Tetragonal Mn3PtNi4 from first principles

The starting structure is that of NiMn (P4/mmm), with 1/4 of the Mn replaced by Pt in one ordered arrangement.

GPAW relaxed the cell in PBEsol, with GPAW's PBE PAW data sets, plane waves to 650 eV, Gaussian smearing of 0.1 eV. That geometry also served for r2SCAN (VASP). A copy was also relaxed with the machine-learned potential SevenNet-0.

Computing times, on virtual CPUs of a shared Intel Xeon server
Method | k-points | One run
PBEsol (GPAW) | 10×10×10 | 17 min on 8 CPUs
r2SCAN (VASP) | 10×10×10 | not given
SevenNet-0 | n/a | under 1 s on 1 CPU
PBEsol+DMFT (w2dynamics) | 12×12×12 | not given
One run is the wall time to compute the 8-atom cell from scratch, at fixed geometry with those k-points, plus any analysis of its bands, orbitals and charges, which differs between methods. DMFT's k-points and times are for primitive cells, which can have fewer atoms, and one run covers its bands and all the iterations of its loop.

The formation energy's elemental references include antiferromagnetic fcc Mn. The density of states is a broadened average over interpolated bands, and can be 20% or more from the value at the Fermi level itself. The spins were started parallel, and another order may lie lower.

The crystal is tetragonal (I4/mmm). Its primitive cell in extended XYZ format, in Å:
8
Lattice="0 2.5109 7.1648 2.5109 0 7.1648 2.5109 2.5109 0" pbc="T T T"
Mn 2.511 2.511 10.736
Mn 0 0 0
Mn 2.511 2.511 3.594
Ni 1.255 1.255 5.257
Ni 3.766 3.766 9.073
Ni 3.766 3.766 12.421
Ni 1.255 1.255 1.908
Pt 2.511 2.511 7.165

At 0 K, SevenNet-0 finds no imaginary vibration in a supercell of 16 atoms.

Property | PBEsol | SevenNet-0 | r2SCAN
Formation energy (eV/atom) | −0.054 | −0.123 | n/a
Spin moment per atom (μB) | 0.73 | n/a | 1.68
Volume per atom (Å³) | 11.29 | 12.66 | n/a
Bulk modulus (GPa) | n/a | 156 | n/a
Density of states at E_F (states/eV per atom) | 1.17 | n/a | 0.60

It has no band gap in PBEsol, and the states at the Fermi level are mainly Mn d and Ni d. Dynamical mean-field theory (PBEsol+DMFT in w2dynamics; U = 6 eV and J = 0.76 eV on Mn d; U = 8.5 eV and J = 0.93 eV on Ni d) describes the paramagnet at 600 K. Such results depend on U and J. The paramagnet is a bad metal, in which d electrons of Mn scatter too strongly to form quasiparticles, so it has no mass enhancement. It has unscreened d moments of up to 3.5 μB.